Ba4AsTe3 (Pm-3m)

This crystal was modelled from Ba4AsSe3 (Pm-3m) by replacing Se by Te.

Structure relaxed by r2SCAN in the program VASP. Relaxed separately: PBEsol (VASP), the machine-learned potential PET-MAD-S 1.6 and rMS-RPBEl (VASP).

Computing times, on virtual CPUs of a shared Intel Xeon server
Method | k-points | One run
r2SCAN (VASP) | 5×5×5 | not given
r2SCAN (GPAW) | 5×5×5 | 3.9 min on 2 CPUs
PBEsol (VASP) | 5×5×5 | not given
MS2 (GPAW) | 5×5×5 | 9.6 min on 4 CPUs
rMS-RPBEl (VASP) | 5×5×5 | not given
PET-MAD-S 1.6 | n/a | under 1 s on 1 CPU
One run is the wall time to compute the 8-atom cell from scratch, at fixed geometry with those k-points, plus any analysis of its bands, orbitals and charges, which differs between methods.

rMS-RPBEl is a regularised meta-GGA “made simple”, meant for molecules on metals. The density of states is a broadened average over interpolated bands, and can be 20% or more from the value at the Fermi level itself.

data_Ba4AsTe3
_symmetry_space_group_name_H-M 'Pm-3m'
_symmetry_Int_Tables_number 221
_cell_length_a 6.983
_cell_length_b 6.983
_cell_length_c 6.983
_cell_angle_alpha 90
_cell_angle_beta 90
_cell_angle_gamma 90
loop_
_atom_site_label
_atom_site_fract_x
_atom_site_fract_y
_atom_site_fract_z
As1 0.5 0.5 0.5
Te1 0 0 0.5
Ba1 0 0 0
Ba2 0 0.5 0.5

At 0 K, local-orbital PBEsol in the program SIESTA finds no imaginary vibration at the zone centre.

Property | r2SCAN | PBEsol | PET-MAD-S 1.6 | rMS-RPBEl
Formation energy (eV/atom) | −1.798 | −1.501 | −1.842 | −1.590
Volume per atom (Å³) | 42.56 | 40.43 | 42.24 | 43.74
Bulk modulus (GPa) | 31 | 33 | 33 | n/a
Density of states at E_F (states/eV per atom) | 0.67 | 0.61 | n/a | 0.70
Shear modulus (GPa) | 16 | 16 | 19 | n/a
Debye temperature from elasticity (K) | 172 | 169 | 187 | n/a
Highest phonon at Γ (cm⁻¹) | n/a | n/a | 114 | n/a

It has no band gap in r2SCAN, and the states at the Fermi level are mainly As p. The hybrid HSE06 in the program VASP has no result, as it failed a test of convergence.